Relaxed structures from a DFT study of interstitial Ti in BAs (F-43m)

They can include metastable forms and reference structures, such as a clean host or a free molecule. Learned potentials proposed many of the starting structures, and made any amorphous part.

A periodic cell (As64B64Ti, charge -1, atomic moments summing to 0.7 μB), relaxed in r2SCAN:
129
Lattice="-9.5689 0 9.5689 0 9.5689 9.5689 -9.5689 9.5689 0" pbc="T T T"
B -4.774 4.766 0.018
B -7.196 7.182 0.017
B -2.389 0.007 2.385
B -4.784 2.397 2.386
B -2.393 4.782 2.391
B -4.788 7.172 2.387
B -7.178 9.569 2.391
As -3.588 3.588 3.584
As -5.981 5.977 3.585
As -8.373 8.372 3.584
As -10.761 10.77 3.583
B -4.757 0.043 4.753
B -2.39 2.397 4.781
B -4.785 4.783 4.782
B -0.023 4.766 4.772
B -11.919 7.203 4.755
B -7.176 7.176 4.78
B -2.39 7.175 4.783
B -9.565 9.572 4.78
B -7.195 11.94 4.774
As -5.983 3.588 5.976
As -8.372 5.98 5.975
As -3.589 5.981 5.976
As -10.75 8.384 5.97
As -5.981 8.373 5.976
As -13.145 10.776 5.97
As -8.381 10.757 5.975
As -10.773 13.148 5.975
B -14.305 7.229 7.146
B -7.193 0.035 7.191
B -9.568 2.394 7.172
B -4.786 2.392 7.17
B -11.927 4.769 7.189
B -7.177 4.785 7.173
B -2.394 4.785 7.172
B -9.568 7.175 7.171
B -4.785 7.177 7.173
B -0.023 7.183 7.192
B -11.965 9.564 7.167
B -7.175 9.569 7.173
B -2.394 9.569 7.173
B -9.585 11.945 7.172
B -4.777 11.94 7.191
B -7.249 14.282 7.247
As -8.373 3.588 8.369
As -10.755 5.974 8.377
As -5.981 5.981 8.367
As -13.156 8.37 8.376
As -8.372 8.371 8.367
As -3.588 8.374 8.369
As -15.554 10.773 8.379
As -10.773 10.754 8.37
As -5.977 10.758 8.378
As -8.405 13.121 8.402
As -13.158 13.155 8.369
As -10.774 15.55 8.379
B -9.566 0.002 9.564
B -11.961 2.398 9.562
B -7.174 2.396 9.564
B -9.566 4.785 9.562
B -4.786 4.786 9.564
B -11.961 7.164 9.568
B -7.175 7.177 9.565
B -2.392 7.175 9.562
B -14.363 9.567 9.567
B -9.571 9.561 9.568
B -4.785 9.571 9.562
B -7.176 11.945 9.582
B -11.967 11.956 9.568
B -9.583 14.353 9.579
As -10.763 3.591 10.76
As -13.153 5.972 10.768
As -8.381 5.974 10.752
As -15.557 8.374 10.767
As -10.769 8.364 10.763
As -5.973 8.384 10.75
As -17.939 10.769 10.762
As -13.166 10.761 10.765
As -8.374 10.754 10.77
As -3.588 10.77 10.755
As -15.553 13.149 10.754
As -5.975 13.148 10.767
As -10.772 13.155 10.769
As -13.146 15.553 10.751
As -8.383 15.552 10.77
As -10.764 17.942 10.758
B -7.192 4.768 11.921
B -4.759 7.201 11.917
B -9.565 2.398 11.958
B -9.572 7.165 11.956
B -11.965 9.563 11.961
B -7.171 9.564 11.963
B -14.362 11.959 11.958
B -9.571 11.957 11.964
B -11.963 14.356 11.96
B -7.175 14.352 11.955
B -9.567 16.745 11.955
As -15.532 15.55 12.992
As -5.973 10.776 13.14
As -10.754 15.555 13.142
As -13.148 17.947 13.144
As -10.771 5.973 13.15
As -13.161 8.367 13.155
As -8.379 8.369 13.153
As -15.555 10.761 13.152
As -10.768 10.76 13.161
As -17.936 13.161 13.153
As -13.157 13.151 13.156
As -8.371 13.157 13.153
B -7.158 7.228 14.314
B -7.176 11.959 14.349
B -14.296 14.386 14.289
B -14.354 9.571 14.351
B -9.57 9.567 14.359
B -11.96 11.958 14.359
B -9.57 14.353 14.35
Ti -15.542 15.562 15.54
As -12.995 15.557 15.531
As -15.539 18.108 15.537
As -10.77 8.376 15.553
As -13.155 10.762 15.552
As -8.382 10.772 15.552
As -15.589 13.045 15.585
As -10.759 13.149 15.552
As -18.056 15.507 15.587
As -10.766 10.767 17.937
As -13.156 13.159 17.933
As -17.941 17.943 17.937
As -15.592 15.503 18.051

A periodic cell (As64B64Ti, charge +1, atomic moments summing to 2 μB), relaxed in r2SCAN:
129
Lattice="-9.5689 0 9.5689 0 9.5689 9.5689 -9.5689 9.5689 0" pbc="T T T"
B -0.003 0.003 0.004
B -2.389 2.389 0.005
B -4.761 4.762 0.036
B -7.199 7.199 0.036
B -2.389 0.004 2.39
B -4.78 2.393 2.394
B -0.003 2.389 2.39
B -7.175 4.786 2.397
B -2.393 4.781 2.394
B -9.568 7.181 2.394
B -4.786 7.175 2.397
B -7.18 9.569 2.394
As -3.589 3.589 3.59
As -5.98 5.98 3.592
As -8.371 8.371 3.59
As -10.765 10.765 3.59
B -4.761 0.036 4.763
B -7.176 2.395 4.787
B -2.393 2.394 4.782
B -9.567 4.786 4.787
B -4.785 4.785 4.786
B -0.036 4.762 4.763
B -11.926 7.2 4.763
B -7.176 7.177 4.786
B -2.395 7.176 4.787
B -9.568 9.568 4.782
B -4.786 9.567 4.787
B -7.2 11.927 4.763
As -5.981 3.59 5.981
As -8.37 5.98 5.981
As -3.59 5.98 5.981
As -10.752 8.382 5.98
As -5.98 8.37 5.981
As -13.148 10.778 5.98
As -8.382 10.751 5.98
As -10.778 13.147 5.98
B -7.2 0.035 7.201
B -9.568 2.393 7.181
B -4.786 2.395 7.177
B -11.926 4.762 7.201
B -7.176 4.785 7.177
B -2.395 4.786 7.177
B -14.305 7.226 7.226
B -9.566 7.175 7.176
B -4.785 7.177 7.177
B -0.035 7.2 7.201
B -11.954 9.576 7.17
B -7.175 9.566 7.177
B -2.393 9.569 7.181
B -4.762 11.927 7.201
B -9.576 11.954 7.17
B -7.226 14.305 7.226
As -8.372 3.589 8.372
As -10.752 5.978 8.383
As -5.98 5.98 8.37
As -13.133 8.397 8.398
As -8.371 8.37 8.372
As -3.589 8.371 8.372
As -15.55 10.777 8.383
As -10.765 10.765 8.374
As -5.979 10.752 8.383
As -8.396 13.133 8.398
As -13.159 13.158 8.372
As -10.778 15.55 8.383
B -7.181 2.394 9.569
B -9.568 4.781 9.569
B -4.786 4.786 9.567
B -11.954 7.169 9.577
B -7.175 7.175 9.567
B -2.393 7.181 9.569
B -14.361 9.576 9.577
B -9.567 9.567 9.568
B -4.78 9.568 9.569
B -11.963 11.963 9.568
B -7.169 11.954 9.577
B -9.576 14.36 9.577
As -10.764 3.588 10.766
As -13.148 5.979 10.779
As -8.382 5.978 10.753
As -15.55 8.382 10.779
As -10.765 8.373 10.766
As -5.979 8.382 10.753
As -17.941 10.765 10.766
As -13.156 10.765 10.766
As -8.373 10.764 10.766
As -3.588 10.765 10.765
As -15.551 13.148 10.754
As -5.979 13.148 10.779
As -10.765 13.156 10.766
As -8.382 15.549 10.779
As -13.148 15.55 10.754
As -10.765 17.941 10.766
B -7.2 4.762 11.928
B -4.762 7.2 11.928
B -9.576 7.169 11.955
B -11.963 9.567 11.964
B -7.169 9.576 11.955
B -14.361 11.954 11.955
B -9.567 11.963 11.964
B -11.954 14.361 11.955
As -15.55 15.549 13.018
As -10.778 5.979 13.149
As -8.397 8.397 13.133
As -15.551 10.753 13.149
As -5.979 10.778 13.149
As -13.134 13.134 13.134
As -10.753 15.55 13.149
As -13.158 8.371 13.159
As -10.765 10.765 13.156
As -17.946 13.152 13.153
As -8.371 13.158 13.159
As -13.152 17.946 13.153
B -7.225 7.226 14.306
B -14.306 14.305 14.306
B -9.576 9.577 14.361
B -11.954 11.955 14.361
As -10.778 8.382 15.551
As -13.148 10.753 15.552
As -8.382 10.777 15.551
As -15.549 13.017 15.55
As -10.753 13.148 15.552
As -18.084 15.548 15.55
Ti -15.55 15.55 15.551
As -13.017 15.549 15.55
As -15.549 18.084 15.55
As -10.765 10.765 17.942
As -13.152 13.152 17.947
As -17.946 17.945 17.947
As -15.549 15.548 18.084

A periodic cell (As27B27Ti, charge +3, net moment 1 μB), relaxed in HSE06:
55
Lattice="-7.1767 0 7.1767 0 7.1767 7.1767 -7.1767 7.1767 0" pbc="T T T"
B -2.381 2.381 0.042
B -4.82 4.817 0.042
B -7.189 7.187 0.032
B -2.385 0.036 2.389
B -4.793 2.407 2.414
B -0.039 2.383 2.388
B -7.162 4.815 2.388
B -2.407 4.791 2.414
B -4.816 7.162 2.389
As -3.601 3.599 3.599
As -5.986 5.985 3.602
As -8.391 8.39 3.602
B -4.823 0.034 4.835
B -7.166 2.378 4.835
B -2.409 2.408 4.798
B -9.522 4.847 4.826
B -4.792 4.79 4.798
B -0.035 4.82 4.835
B -7.189 7.187 4.771
B -2.378 7.165 4.834
B -4.855 9.528 4.826
As -5.988 3.603 5.987
As -8.353 6.024 6.024
As -3.604 5.985 5.987
As -10.773 8.39 5.987
As -6.025 8.351 6.024
As -8.39 10.772 5.988
B -4.821 2.38 7.165
B -7.185 4.776 7.193
B -2.38 4.818 7.165
B -9.6 7.192 7.193
B -4.778 7.183 7.193
B -7.193 9.599 7.193
As -10.777 10.776 8.232
As -8.388 3.607 8.389
As -10.769 5.986 8.389
As -6.017 6.018 8.365
As -13.169 8.384 8.386
As -8.361 8.357 8.365
As -3.609 8.388 8.389
As -5.989 10.768 8.389
As -8.385 13.168 8.386
B -4.821 4.811 9.515
B -9.557 9.564 9.515
B -7.189 7.187 9.604
As -8.388 5.987 10.772
As -10.782 8.244 10.795
As -5.989 8.388 10.772
As -13.309 10.77 10.794
Ti -10.777 10.776 10.793
As -8.246 10.781 10.794
As -10.772 13.308 10.795
As -8.379 8.378 13.181
As -13.175 13.174 13.181
As -10.777 10.776 13.304

A periodic cell (As27B27Ti, charge +2, net moment 2 μB), relaxed in HSE06:
55
Lattice="-7.1767 0 7.1767 0 7.1767 7.1767 -7.1767 7.1767 0" pbc="T T T"
B -2.373 2.373 0.02
B -4.803 4.8 0.02
B -7.177 7.175 0.006
B -2.367 0.025 2.38
B -4.781 2.394 2.4
B -0.027 2.366 2.38
B -7.15 4.807 2.38
B -2.396 4.779 2.4
B -4.81 7.148 2.381
As -3.588 3.587 3.588
As -5.98 5.978 3.591
As -8.373 8.372 3.591
B -4.806 0.023 4.809
B -7.153 2.37 4.81
B -2.395 2.393 4.787
B -4.782 4.779 4.787
B -0.024 4.803 4.81
B -9.494 4.855 4.812
B -7.176 7.175 4.78
B -2.37 7.15 4.809
B -4.859 9.495 4.812
As -5.979 3.588 5.976
As -8.344 6.008 6.023
As -3.589 5.976 5.975
As -6.009 8.342 6.023
As -10.764 8.374 5.976
As -8.374 10.761 5.976
B -4.808 2.368 7.154
B -7.171 4.766 7.189
B -2.369 4.805 7.154
B -9.586 7.181 7.189
B -4.767 7.169 7.188
B -7.182 9.584 7.189
As -10.765 10.763 8.223
As -8.377 3.587 8.376
As -10.764 5.975 8.376
As -5.994 5.994 8.358
As -13.161 8.368 8.371
As -8.359 8.355 8.358
As -3.59 8.375 8.376
As -5.977 10.763 8.376
As -8.37 13.158 8.371
B -4.81 4.802 9.515
B -9.542 9.547 9.515
B -7.176 7.175 9.586
As -8.375 5.975 10.759
As -10.786 8.237 10.78
As -5.978 8.375 10.759
As -13.29 10.744 10.778
Ti -10.765 10.763 10.767
As -8.24 10.782 10.778
As -10.743 13.29 10.78
As -8.37 8.369 13.155
As -13.16 13.158 13.155
As -10.765 10.763 13.264

A periodic cell (As27B27Ti, charge +1, net moment 3 μB), relaxed in HSE06:
55
Lattice="-7.1767 0 7.1767 0 7.1767 7.1767 -7.1767 7.1767 0" pbc="T T T"
B -2.372 2.371 0.03
B -4.804 4.802 0.03
B -7.176 7.175 0.012
B -2.372 0.022 2.382
B -4.783 2.392 2.401
B -0.021 2.372 2.382
B -7.156 4.801 2.382
B -2.394 4.78 2.401
B -4.804 7.151 2.382
As -3.588 3.586 3.588
As -5.98 5.977 3.587
As -8.373 8.373 3.587
B -4.803 0.02 4.812
B -7.158 2.373 4.811
B -2.394 2.393 4.787
B -9.525 4.828 4.828
B -4.783 4.78 4.787
B -0.019 4.8 4.811
B -7.177 7.175 4.775
B -2.374 7.153 4.812
B -4.828 9.522 4.828
As -5.979 3.586 5.977
As -8.352 5.998 5.999
As -3.589 5.976 5.978
As -10.764 8.374 5.978
As -6.001 8.352 5.999
As -8.374 10.763 5.977
B -4.803 2.373 7.159
B -7.176 4.769 7.182
B -2.373 4.801 7.158
B -9.581 7.175 7.182
B -4.772 7.174 7.182
B -7.177 9.58 7.182
As -10.765 10.763 8.241
As -8.373 3.586 8.376
As -10.766 5.977 8.376
As -5.995 5.993 8.355
As -13.158 8.37 8.372
As -8.358 8.357 8.355
As -3.588 8.372 8.376
As -5.98 10.764 8.376
As -8.372 13.156 8.372
B -4.818 4.82 9.521
B -9.535 9.53 9.521
B -7.177 7.175 9.585
As -8.373 5.977 10.766
As -10.767 8.242 10.76
As -5.98 8.373 10.766
As -13.282 10.762 10.759
Ti -10.765 10.763 10.763
As -8.248 10.765 10.759
As -10.763 13.285 10.76
As -8.371 8.369 13.162
As -13.158 13.157 13.162
As -10.765 10.763 13.293

A periodic cell (As27B27Ti), relaxed in HSE06:
55
Lattice="-7.1767 0 7.1767 0 7.1767 7.1767 -7.1767 7.1767 0" pbc="T T T"
B -4.779 2.394 2.397
B -0.03 2.354 2.379
B -7.15 4.816 2.384
B -2.397 4.779 2.395
B -4.822 7.15 2.379
B -9.532 7.195 2.384
As -3.588 3.587 3.59
As -5.989 5.99 3.594
As -8.366 8.359 3.594
B -4.784 0.009 4.787
B -7.159 2.392 4.793
B -4.785 4.784 4.79
B -0.02 4.782 4.793
B -9.443 4.897 4.816
B -7.172 7.18 4.815
B -2.391 7.161 4.788
B -4.902 9.458 4.79
B -9.569 9.565 4.79
As -5.985 3.586 5.979
As -3.585 5.984 5.976
As -10.769 8.364 5.976
As -6.002 8.353 6.048
As -8.371 10.763 5.98
As -8.339 6.01 6.052
B -4.806 2.368 7.143
B -2.374 4.802 7.146
B -9.56 2.39 7.177
B -7.156 4.774 7.213
B -9.582 7.195 7.212
B -4.77 7.158 7.211
B -7.195 9.579 7.213
B -4.791 11.96 7.176
As -10.769 10.761 8.193
As -8.376 3.578 8.373
As -10.776 5.975 8.372
As -5.965 5.967 8.403
As -13.165 8.365 8.354
As -8.389 8.386 8.403
As -3.577 8.375 8.374
As -5.976 10.772 8.374
As -8.367 13.157 8.358
B -9.584 9.607 9.535
B -11.966 11.903 9.533
B -7.177 7.176 9.589
Ti -10.762 10.765 10.742
As -8.377 5.976 10.765
As -10.85 8.24 10.791
As -5.976 8.374 10.765
As -13.295 10.694 10.78
As -8.244 10.839 10.793
As -10.675 13.274 10.8
As -8.378 8.379 13.131
As -13.152 13.146 13.131
As -10.754 10.772 13.192
B -7.178 7.173 14.338

A periodic cell (As27B27Ti, charge -1, net moment 1 μB), relaxed in HSE06:
55
Lattice="-7.1767 0 7.1767 0 7.1767 7.1767 -7.1767 7.1767 0" pbc="T T T"
B -2.383 2.387 0.013
B -4.792 4.786 0.013
B -4.782 2.392 2.397
B -0.023 2.363 2.385
B -7.157 4.809 2.389
B -2.394 4.781 2.396
B -9.541 7.192 2.39
B -4.813 7.154 2.385
As -3.588 3.587 3.591
As -5.988 5.989 3.586
As -8.365 8.36 3.586
B -7.163 2.395 4.795
B -4.786 4.786 4.79
B -9.487 4.858 4.82
B -11.958 7.185 4.793
B -7.173 7.178 4.805
B -2.394 7.163 4.793
B -4.863 9.493 4.801
B -9.567 9.563 4.79
B -7.191 11.956 4.795
As -5.984 3.584 5.982
As -8.353 5.994 6.019
As -3.583 5.984 5.981
As -10.77 8.366 5.981
As -5.993 8.364 6.016
As -8.369 10.766 5.982
B -4.8 2.375 7.152
B -7.164 4.778 7.205
B -2.378 4.796 7.153
B -9.576 7.185 7.203
B -4.776 7.167 7.202
B -7.188 9.574 7.204
As -10.767 10.762 8.215
As -8.372 3.576 8.373
As -10.778 5.979 8.373
As -5.965 5.965 8.396
As -13.161 8.368 8.36
As -8.388 8.386 8.396
As -3.574 8.371 8.374
As -5.981 10.775 8.374
As -8.37 13.156 8.362
B -4.795 4.748 9.537
B -9.571 9.591 9.539
B -7.176 7.176 9.586
Ti -10.766 10.762 10.736
As -8.374 5.979 10.771
As -10.826 8.249 10.771
As -5.979 8.372 10.772
As -13.284 10.714 10.761
As -8.252 10.816 10.769
As -10.701 13.269 10.779
As -8.38 8.38 13.139
As -13.151 13.145 13.139
As -10.757 10.771 13.236
B -7.177 7.174 14.346

A periodic cell (As27B27Ti, charge +4), relaxed in HSE06:
55
Lattice="-7.1767 0 7.1767 0 7.1767 7.1767 -7.1767 7.1767 0" pbc="T T T"
B -2.376 2.374 0.045
B -4.825 4.823 0.045
B -7.188 7.187 0.045
B -2.386 0.037 2.391
B -4.795 2.406 2.412
B -0.04 2.385 2.386
B -7.162 4.813 2.386
B -2.406 4.793 2.412
B -4.816 7.161 2.39
As -3.601 3.6 3.595
As -5.983 5.979 3.604
As -8.395 8.396 3.606
B -4.833 0.036 4.841
B -7.167 2.368 4.84
B -2.413 2.412 4.794
B -9.539 4.825 4.822
B -4.789 4.787 4.794
B -0.034 4.83 4.84
B -7.188 7.188 4.755
B -2.368 7.161 4.842
B -4.836 9.55 4.821
As -5.987 3.605 5.982
As -8.355 6.024 6.019
As -3.606 5.98 5.986
As -10.771 8.394 5.985
As -6.022 8.353 6.019
As -8.391 10.77 5.982
B -4.826 2.379 7.169
B -7.187 4.77 7.183
B -2.376 4.818 7.17
B -9.606 7.189 7.184
B -4.771 7.186 7.183
B -7.19 9.605 7.183
As -10.778 10.775 8.234
As -8.39 3.611 8.391
As -10.767 5.987 8.393
As -6.025 6.026 8.351
As -8.352 8.349 8.352
As -13.17 8.384 8.397
As -3.611 8.388 8.393
As -5.988 10.764 8.39
As -8.385 13.168 8.397
B -4.834 4.827 9.524
B -9.544 9.547 9.523
B -7.189 7.187 9.602
As -8.39 5.985 10.772
As -10.764 8.231 10.787
As -5.988 8.39 10.772
As -13.319 10.789 10.782
Ti -10.776 10.776 10.797
As -8.236 10.763 10.781
As -10.789 13.319 10.787
As -8.374 8.37 13.195
As -13.18 13.18 13.194
As -10.776 10.776 13.337

A periodic cell (As27B27Ti, charge -2), relaxed in HSE06:
55
Lattice="-7.1767 0 7.1767 0 7.1767 7.1767 -7.1767 7.1767 0" pbc="T T T"
B -2.383 2.383 0.021
B -4.793 4.789 0.02
B -2.37 0.019 2.389
B -4.782 2.391 2.396
B -7.162 4.8 2.39
B -2.394 4.781 2.397
B -4.807 7.154 2.388
B -7.192 9.55 2.39
As -3.589 3.587 3.592
As -5.989 5.985 3.58
As -8.363 8.365 3.58
B -7.168 2.394 4.796
B -9.531 4.82 4.825
B -4.788 4.786 4.79
B -11.958 7.186 4.799
B -7.176 7.175 4.79
B -2.395 7.163 4.798
B -4.82 9.526 4.824
B -9.565 9.564 4.79
B -7.185 11.955 4.796
As -5.985 3.58 5.982
As -8.368 5.982 5.992
As -3.582 5.983 5.983
As -10.771 8.367 5.983
As -5.986 8.368 5.992
As -8.368 10.77 5.982
B -4.794 2.382 7.161
B -7.171 4.777 7.194
B -2.383 4.792 7.161
B -9.572 7.181 7.195
B -4.781 7.169 7.195
B -7.182 9.572 7.195
As -10.764 10.763 8.243
As -8.369 3.574 8.37
As -10.779 5.981 8.37
As -5.967 5.963 8.394
As -13.159 8.37 8.363
As -8.387 8.387 8.395
As -3.574 8.367 8.371
As -5.984 10.776 8.37
As -8.371 13.156 8.363
B -4.775 4.791 9.548
B -9.581 9.563 9.543
B -7.176 7.175 9.586
As -10.799 8.248 10.746
As -13.272 10.732 10.746
As -8.257 10.796 10.748
As -10.734 13.278 10.743
As -8.371 5.98 10.776
As -5.982 8.37 10.777
Ti -10.765 10.763 10.75
As -8.382 8.38 13.147
As -13.148 13.146 13.147
As -10.763 10.763 13.278
B -7.176 7.175 14.349

A periodic cell (As27B27Ti, net moment 2 μB), relaxed in HSE06:
55
Lattice="-7.1767 0 7.1767 0 7.1767 7.1767 -7.1767 7.1767 0" pbc="T T T"
B -2.377 2.381 0.023
B -4.799 4.791 0.022
B -7.176 7.174 0.006
B -2.374 0.015 2.383
B -4.783 2.392 2.401
B -0.021 2.373 2.382
B -7.158 4.799 2.384
B -2.394 4.781 2.401
B -4.803 7.158 2.384
As -3.588 3.586 3.589
As -5.982 5.981 3.584
As -8.371 8.368 3.584
B -4.794 0.012 4.807
B -7.162 2.384 4.809
B -9.511 4.837 4.827
B -4.784 4.783 4.788
B -7.176 7.175 4.782
B -2.383 7.161 4.806
B -4.844 9.519 4.824
B -9.569 9.566 4.788
B -7.193 11.966 4.808
As -5.983 3.587 5.98
As -8.351 5.999 6.009
As -3.586 5.981 5.979
As -10.768 8.369 5.979
As -6 8.352 6.007
As -8.37 10.763 5.98
B -4.805 2.373 7.149
B -2.372 4.799 7.149
B -7.168 4.776 7.194
B -9.58 7.181 7.192
B -4.773 7.168 7.193
B -7.183 9.575 7.193
As -10.763 10.761 8.208
As -8.372 3.585 8.375
As -10.769 5.977 8.376
As -5.978 5.981 8.38
As -13.161 8.371 8.366
As -8.372 8.368 8.378
As -3.584 8.373 8.376
As -5.982 10.765 8.376
As -8.37 13.155 8.366
B -4.79 4.767 9.507
B -9.565 9.576 9.504
B -7.176 7.175 9.59
Ti -10.767 10.766 10.745
As -8.372 5.978 10.771
As -10.788 8.254 10.773
As -5.981 8.372 10.772
As -13.286 10.738 10.771
As -8.252 10.786 10.774
As -10.736 13.277 10.777
As -8.374 8.374 13.156
As -13.156 13.151 13.155
As -10.763 10.764 13.26

A periodic cell (As27B27Ti, charge +1, net moment 1 μB), relaxed in HSE06:
55
Lattice="-7.1767 0 7.1767 0 7.1767 7.1767 -7.1767 7.1767 0" pbc="T T T"
B -2.38 2.384 0.014
B -4.796 4.789 0.013
B -7.177 7.175 0.005
B -2.37 0.017 2.385
B -4.781 2.393 2.4
B -0.024 2.37 2.384
B -7.153 4.803 2.384
B -2.395 4.78 2.4
B -4.807 7.155 2.385
As -3.588 3.587 3.589
As -5.982 5.982 3.59
As -8.371 8.368 3.59
B -4.797 0.015 4.803
B -7.156 2.379 4.807
B -4.783 4.782 4.789
B -0.02 4.794 4.807
B -9.477 4.862 4.814
B -7.177 7.175 4.79
B -2.379 7.158 4.803
B -4.876 9.488 4.814
B -9.57 9.568 4.789
As -5.983 3.586 5.978
As -8.345 6.008 6.03
As -3.584 5.98 5.975
As -6.009 8.342 6.03
As -10.769 8.369 5.975
As -8.37 10.764 5.978
B -4.809 2.368 7.143
B -2.367 4.805 7.143
B -7.164 4.772 7.199
B -9.583 7.188 7.197
B -4.77 7.162 7.197
B -7.189 9.577 7.199
As -10.765 10.763 8.183
As -8.375 3.586 8.375
As -10.767 5.976 8.375
As -5.978 5.98 8.382
As -13.16 8.371 8.367
As -8.376 8.37 8.382
As -3.586 8.374 8.375
As -5.978 10.764 8.375
As -8.37 13.155 8.367
B -4.777 4.751 9.497
B -9.576 9.598 9.497
B -7.176 7.175 9.587
Ti -10.765 10.763 10.733
As -8.374 5.977 10.764
As -10.808 8.249 10.798
As -5.979 8.373 10.764
As -13.286 10.725 10.796
As -8.244 10.801 10.796
As -10.722 13.277 10.798
As -8.373 8.374 13.151
As -10.765 10.763 13.222
As -13.157 13.153 13.151

A periodic cell (As27B27Ti, charge +3, net moment 1 μB), relaxed in DD-RSH-CAM:
55
Lattice="-7.1767 0 7.1767 0 7.1767 7.1767 -7.1767 7.1767 0" pbc="T T T"
B -2.381 2.381 0.042
B -4.82 4.817 0.042
B -7.189 7.187 0.034
B -2.385 0.036 2.389
B -4.794 2.407 2.414
B -0.039 2.383 2.388
B -7.162 4.815 2.388
B -2.407 4.791 2.414
B -4.815 7.162 2.389
As -3.601 3.599 3.598
As -5.986 5.984 3.602
As -8.392 8.39 3.602
B -4.824 0.034 4.836
B -7.166 2.377 4.836
B -2.409 2.408 4.797
B -9.522 4.847 4.826
B -4.792 4.79 4.797
B -0.035 4.821 4.836
B -7.189 7.187 4.77
B -2.377 7.164 4.835
B -4.855 9.528 4.826
As -5.988 3.603 5.987
As -8.353 6.024 6.024
As -3.604 5.984 5.987
As -10.773 8.39 5.987
As -6.025 8.351 6.024
As -8.39 10.772 5.987
B -4.821 2.38 7.165
B -7.185 4.776 7.193
B -2.38 4.818 7.166
B -9.601 7.191 7.193
B -4.777 7.183 7.192
B -7.193 9.599 7.193
As -10.777 10.776 8.232
As -8.388 3.607 8.389
As -10.768 5.986 8.389
As -6.018 6.019 8.364
As -13.169 8.384 8.387
As -8.36 8.356 8.364
As -3.609 8.389 8.389
As -5.989 10.767 8.389
As -8.385 13.167 8.387
B -4.821 4.812 9.514
B -9.556 9.562 9.514
B -7.189 7.187 9.604
As -8.388 5.986 10.771
As -10.781 8.243 10.794
As -5.989 8.389 10.772
As -13.309 10.772 10.792
Ti -10.777 10.776 10.793
As -8.245 10.78 10.793
As -10.773 13.309 10.794
As -8.379 8.377 13.182
As -13.176 13.174 13.182
As -10.777 10.776 13.305

A periodic cell (As27B27Ti, charge +2, net moment 2 μB), relaxed in DD-RSH-CAM:
55
Lattice="-7.1767 0 7.1767 0 7.1767 7.1767 -7.1767 7.1767 0" pbc="T T T"
B -2.373 2.373 0.021
B -4.803 4.8 0.02
B -7.177 7.175 0.008
B -2.367 0.025 2.381
B -4.781 2.394 2.4
B -0.027 2.366 2.38
B -7.15 4.807 2.38
B -2.396 4.779 2.4
B -4.809 7.148 2.381
As -3.588 3.587 3.587
As -5.98 5.978 3.591
As -8.373 8.372 3.591
B -4.807 0.023 4.809
B -7.153 2.37 4.81
B -2.395 2.394 4.786
B -4.782 4.779 4.786
B -0.023 4.804 4.81
B -9.494 4.854 4.813
B -7.177 7.175 4.78
B -2.369 7.15 4.809
B -4.859 9.495 4.813
As -5.979 3.588 5.976
As -8.344 6.007 6.023
As -3.59 5.976 5.975
As -6.009 8.343 6.023
As -10.763 8.374 5.975
As -8.374 10.761 5.975
B -4.809 2.368 7.154
B -7.171 4.765 7.189
B -2.368 4.805 7.154
B -9.587 7.181 7.189
B -4.766 7.169 7.188
B -7.182 9.585 7.189
As -10.765 10.763 8.222
As -8.377 3.588 8.376
As -10.763 5.975 8.376
As -5.994 5.994 8.358
As -13.16 8.368 8.371
As -8.359 8.355 8.358
As -3.59 8.375 8.376
As -5.977 10.762 8.376
As -8.37 13.158 8.371
B -4.81 4.803 9.515
B -9.543 9.547 9.515
B -7.176 7.175 9.586
As -8.375 5.974 10.759
As -10.785 8.236 10.78
As -5.978 8.375 10.759
As -13.29 10.745 10.778
Ti -10.765 10.763 10.766
As -8.24 10.781 10.778
As -10.745 13.29 10.78
As -8.37 8.369 13.155
As -13.16 13.158 13.155
As -10.765 10.763 13.265

A periodic cell (As27B27Ti, charge +1, net moment 3 μB), relaxed in DD-RSH-CAM:
55
Lattice="-7.1767 0 7.1767 0 7.1767 7.1767 -7.1767 7.1767 0" pbc="T T T"
B -2.372 2.371 0.03
B -4.804 4.802 0.03
B -7.176 7.175 0.012
B -2.372 0.022 2.382
B -4.783 2.392 2.401
B -0.021 2.372 2.382
B -7.156 4.801 2.382
B -2.394 4.78 2.401
B -4.804 7.151 2.382
As -3.588 3.586 3.588
As -5.98 5.977 3.587
As -8.373 8.373 3.587
B -4.803 0.02 4.812
B -7.158 2.373 4.811
B -2.394 2.393 4.787
B -9.525 4.828 4.828
B -4.783 4.78 4.787
B -0.019 4.8 4.811
B -7.177 7.175 4.775
B -2.374 7.153 4.812
B -4.828 9.522 4.828
As -5.979 3.586 5.977
As -8.352 5.998 5.999
As -3.589 5.976 5.978
As -10.764 8.374 5.978
As -6.001 8.352 5.999
As -8.374 10.763 5.977
B -4.803 2.373 7.159
B -7.176 4.769 7.182
B -2.373 4.801 7.158
B -9.581 7.175 7.182
B -4.772 7.174 7.182
B -7.177 9.58 7.182
As -10.765 10.763 8.241
As -8.373 3.586 8.376
As -10.766 5.977 8.376
As -5.995 5.993 8.355
As -13.158 8.37 8.372
As -8.358 8.357 8.355
As -3.588 8.372 8.376
As -5.98 10.764 8.376
As -8.372 13.156 8.372
B -4.818 4.82 9.521
B -9.535 9.53 9.521
B -7.177 7.175 9.585
As -8.373 5.977 10.766
As -10.767 8.242 10.76
As -5.98 8.373 10.766
As -13.282 10.762 10.759
Ti -10.765 10.763 10.763
As -8.248 10.765 10.759
As -10.763 13.285 10.76
As -8.371 8.369 13.162
As -13.158 13.157 13.162
As -10.765 10.763 13.293
